Computed properties of Mg4MnO5 (I4/mmm)

The starting structure is that of MgO (Fm-3m), with 1/5 of the Mg replaced by Mn in one ordered arrangement.

PBEsol: plane-wave DFT (VASP), gave the structure
MACE-MPA-0: machine-learned potential, relaxed for itself

Computing times, on virtual CPUs of a shared server
Method | k-points | One run
PBEsol (VASP) | 11×11×11 | 3.8 min on 8 CPUs
MACE-MPA-0 | n/a | 2 s on 1 CPU
One run is the wall time to compute the 10-atom cell from scratch, at fixed geometry with those k-points, plus any analysis of its bands, orbitals and charges, which differs between methods.

The density of states is a broadened average over interpolated bands, and can be 20% or more from the value at the Fermi level itself. PBEsol often misses the gap of magnetic compounds like this one. The formation energy's elemental references include antiferromagnetic fcc Mn. The spins were started parallel, and another order may lie lower.

The crystal is tetragonal (I4/mmm). Its primitive cell in JSON:
{"lattice_angstrom": [[0.0, -2.9946, 0.0], [-2.9946, 0.0, 0.0], [1.4973, -1.4973, -10.6982]], "species": ["O", "O", "O", "O", "O", "Mg", "Mg", "Mg", "Mg", "Mn"], "fractional": [[0.0, 0.0, 0.0], [0.6034, 0.3966, 0.7932], [0.2008, 0.7992, 0.5984], [0.7992, 0.2008, 0.4016], [0.3966, 0.6034, 0.2068], [0.898, 0.102, 0.2039], [0.102, 0.898, 0.7961], [0.7012, 0.2988, 0.5977], [0.2988, 0.7012, 0.4023], [0.5, 0.5, 0.0]]}

Formation energy (eV/atom): PBEsol gives −2.492
Spin moment per atom (μB): PBEsol gives 0.47
Volume per atom (Å³): PBEsol gives 9.59, MACE-MPA-0 gives 10.11
Bulk modulus (GPa): MACE-MPA-0 gives 138
Density of states at E_F (states/eV per atom): PBEsol gives 0.05

It has no band gap in PBEsol, and the states at the Fermi level are mainly Mn d.

At 0 K, MACE-MPA-0 finds no imaginary vibration in a supercell of 40 atoms.